Relaxed structures: In2Ge2O7

In In2Ge2O7, a fraction x of the In atoms was replaced by Al. Every composition used one cell of 22 atoms with 4 of these sites, and the atoms and the lattice relaxed.

In2Ge2O7 (Fd-3m), relaxed in TM (VASP):
{"group": "Fd-3m", "origin": 2, "cell": {"a": 9.792}, "sites": [["Ge", "16d", 0, 0, 0.5], ["In", "16c", 0, 0, 0], ["O", "8a", 0.125, 0.125, 0.125], ["O", "48f", 0.0795, 0.375, 0.875]]}

AlIn3Ge4O14 (R-3m), unstable to distortion according to a learned potential, relaxed in PBEsol (VASP):
{"group": "R-3m", "cell": {"a": 6.826, "c": 16.77}, "sites": [["Al", "3a", 0, 0, 0], ["Ge", "3b", 0, 0, 0.5], ["Ge", "9e", 0, 0.5, 0], ["In", "9d", 0, 0.5, 0.5], ["O", "6c", 0, 0, 0.1119], ["O", "18h", 0.0548, 0.5274, 0.1111], ["O", "18h", 0.0552, 0.5276, 0.3571]]}

AlIn3Ge4O14 (R-3m), unstable to distortion according to a learned potential, relaxed in r2SCAN (VASP):
{"group": "R-3m", "cell": {"a": 6.821, "c": 16.72}, "sites": [["Al", "3a", 0, 0, 0], ["Ge", "3b", 0, 0, 0.5], ["Ge", "9e", 0, 0.5, 0], ["In", "9d", 0, 0.5, 0.5], ["O", "6c", 0, 0, 0.1113], ["O", "18h", 0.056, 0.528, 0.1109], ["O", "18h", 0.057, 0.5285, 0.357]]}

AlIn3Ge4O14 (R-3m), unstable to distortion according to a learned potential, relaxed in TM (VASP):
{"group": "R-3m", "cell": {"a": 6.848, "c": 16.79}, "sites": [["Al", "3a", 0, 0, 0], ["Ge", "3b", 0, 0, 0.5], ["Ge", "9e", 0, 0.5, 0], ["In", "9d", 0, 0.5, 0.5], ["O", "6c", 0, 0, 0.1112], ["O", "18h", 0.055, 0.5275, 0.1111], ["O", "18h", 0.0554, 0.5277, 0.3572]]}

AlInGe2O7 (Imma), unstable to distortion according to a learned potential, relaxed in PBEsol (VASP):
{"group": "Imma", "cell": {"a": 6.68, "b": 6.789, "c": 9.632}, "sites": [["Al", "4b", 0, 0, 0.5], ["Ge", "4a", 0, 0, 0], ["Ge", "4d", 0.25, 0.25, 0.75], ["In", "4c", 0.25, 0.25, 0.25], ["O", "4e", 0, 0.25, 0.0865], ["O", "4e", 0, 0.25, 0.4021], ["O", "4e", 0, 0.25, 0.6773], ["O", "16j", 0.2179, 0.0449, 0.8801]]}

AlInGe2O7 (Imma), unstable to distortion according to a learned potential, relaxed in r2SCAN (VASP):
{"group": "Imma", "cell": {"a": 6.667, "b": 6.775, "c": 9.623}, "sites": [["Al", "4b", 0, 0, 0.5], ["Ge", "4a", 0, 0, 0], ["Ge", "4d", 0.25, 0.25, 0.75], ["In", "4c", 0.25, 0.25, 0.25], ["O", "4e", 0, 0.25, 0.0858], ["O", "4e", 0, 0.25, 0.4033], ["O", "4e", 0, 0.25, 0.6795], ["O", "16j", 0.2174, 0.0454, 0.8801]]}

AlInGe2O7 (Imma), unstable to distortion according to a learned potential, relaxed in TM (VASP):
{"group": "Imma", "cell": {"a": 6.682, "b": 6.789, "c": 9.646}, "sites": [["Al", "4b", 0, 0, 0.5], ["Ge", "4a", 0, 0, 0], ["Ge", "4d", 0.25, 0.25, 0.75], ["In", "4c", 0.25, 0.25, 0.25], ["O", "4e", 0, 0.25, 0.0863], ["O", "4e", 0, 0.25, 0.4039], ["O", "4e", 0, 0.25, 0.6783], ["O", "16j", 0.2185, 0.0447, 0.8803]]}

Al3InGe4O14 (R-3m), unstable to distortion according to a learned potential, relaxed in PBEsol (VASP):
{"group": "R-3m", "cell": {"a": 6.736, "c": 16.15}, "sites": [["Al", "9e", 0, 0.5, 0], ["Ge", "3a", 0, 0, 0], ["Ge", "9d", 0, 0.5, 0.5], ["In", "3b", 0, 0, 0.5], ["O", "6c", 0, 0, 0.3625], ["O", "18h", 0.0537, 0.5269, 0.8686], ["O", "18h", 0.0579, 0.529, 0.6113]]}

Al3InGe4O14 (R-3m), unstable to distortion according to a learned potential, relaxed in r2SCAN (VASP):
{"group": "R-3m", "cell": {"a": 6.727, "c": 16.103}, "sites": [["Al", "9e", 0, 0.5, 0], ["Ge", "3a", 0, 0, 0], ["Ge", "9d", 0, 0.5, 0.5], ["In", "3b", 0, 0, 0.5], ["O", "6c", 0, 0, 0.3621], ["O", "18h", 0.0543, 0.5271, 0.8686], ["O", "18h", 0.0597, 0.5299, 0.6109]]}

Al3InGe4O14 (R-3m), unstable to distortion according to a learned potential, relaxed in TM (VASP):
{"group": "R-3m", "cell": {"a": 6.74, "c": 16.17}, "sites": [["Al", "9e", 0, 0.5, 0], ["Ge", "3a", 0, 0, 0], ["Ge", "9d", 0, 0.5, 0.5], ["In", "3b", 0, 0, 0.5], ["O", "6c", 0, 0, 0.3618], ["O", "18h", 0.0535, 0.5268, 0.8688], ["O", "18h", 0.058, 0.529, 0.6113]]}

Al2Ge2O7 (Fd-3m), unstable to distortion according to a learned potential, relaxed in HSE06 (VASP):
{"group": "Fd-3m", "origin": 2, "cell": {"a": 9.304}, "sites": [["Al", "16c", 0, 0, 0], ["Ge", "16d", 0, 0, 0.5], ["O", "8a", 0.125, 0.125, 0.125], ["O", "48f", 0.0889, 0.375, 0.875]]}

Al2Ge2O7 (Fd-3m), unstable to distortion according to a learned potential, relaxed in PBEsol (VASP):
{"group": "Fd-3m", "origin": 2, "cell": {"a": 9.352}, "sites": [["Al", "16c", 0, 0, 0], ["Ge", "16d", 0, 0, 0.5], ["O", "8a", 0.125, 0.125, 0.125], ["O", "48f", 0.09, 0.375, 0.875]]}

Al2Ge2O7 (Fd-3m), unstable to distortion according to a learned potential, relaxed in r2SCAN (VASP):
{"group": "Fd-3m", "origin": 2, "cell": {"a": 9.329}, "sites": [["Al", "16c", 0, 0, 0], ["Ge", "16d", 0, 0, 0.5], ["O", "8a", 0.125, 0.125, 0.125], ["O", "48f", 0.0893, 0.375, 0.875]]}

Al2Ge2O7 (Fd-3m), unstable to distortion according to a learned potential, relaxed in TM (VASP):
{"group": "Fd-3m", "origin": 2, "cell": {"a": 9.36}, "sites": [["Al", "16c", 0, 0, 0], ["Ge", "16d", 0, 0, 0.5], ["O", "8a", 0.125, 0.125, 0.125], ["O", "48f", 0.0903, 0.375, 0.875]]}
